Crystal record: KNa2GaH6 (Fm-3m)

KNa2GaH6 was modelled from K3AlH6 (Fm-3m) by replacing Al by Ga, then replacing 66.7% of the K by Na in an ordered pattern.

VASP relaxed the cell in HSE06, with PBE PAW potentials (H, Na_pv, K_sv, Ga_d), a 520 eV cutoff, Gaussian smearing of 0.02 eV, 25% exact exchange screened at 0.2 1/Å, and energies, forces and stresses corrected to twice the k-points along each axis by r2SCAN's change. That geometry also served for G0W0@HSE06 (VASP). A copy was also relaxed with r2SCAN (VASP).

Computing times, on virtual CPUs of a shared Intel Xeon server
Method | k-points | One run
HSE06 (VASP) | 4×4×4 | not given
r2SCAN (VASP) | 5×5×5 | not given
r2SCAN+D3(BJ) (GPAW) | 5×5×5 | 71 s on 2 CPUs
HSE12s (VASP) | 3×3×3 | not given
G0W0@HSE06 (VASP) | 4×4×4 | not given
evGW0@PBEsol (VASP) | 4×4×4 | not given
One run is the wall time to compute the 10-atom cell from scratch, at fixed geometry with those k-points, plus any analysis of its bands, orbitals and charges, which differs between methods. Semilocal runs correct the energies, forces and stresses of HSE06 (VASP) and HSE12s (VASP) for a coarse k-mesh, and a single run's time leaves them out.

A machine-learned potential finds that this structure, once disturbed, distorts and gains at least 117 meV per atom. The G0W0@HSE06 gap is rough, as its basis and k-mesh aren't fully converged.

Property | Method and value
Band gap (eV) | HSE06 gives 2.19, G0W0@HSE06 gives 3.79, r2SCAN gives 1.69
Formation energy (eV/atom) | HSE06 gives 0.049, r2SCAN gives 0.003
Volume per atom (Å³) | HSE06 gives 14.46, r2SCAN gives 14.22
Harmonic-mean electron mass (m_e) | r2SCAN gives 0.372

In HSE06 the gap is indirect; the valence edge is mainly H s; the conduction edge is mainly Ga s and Na s. The self-consistent evGW0@PBEsol in the program VASP gives a band gap of 3.38 eV. All-electron LDA in the program FLEUR disagrees on the band gap, giving 0.69 eV.

At 0 K, PBEsol in the program VASP finds it unstable, with imaginary vibration at the zone centre (down to 585i cm⁻¹). In HSE06 it is unstable against its elements.

{"space_group": "Fm-3m (No. 225)", "abc_angstrom": [8.331, 8.331, 8.331], "angles": [90, 90, 90], "sites": [["H", "24e", 0, 0, 0.2878], ["Ga", "4b", 0, 0, 0.5], ["K", "4a", 0, 0, 0], ["Na", "8c", 0.25, 0.25, 0.25]]}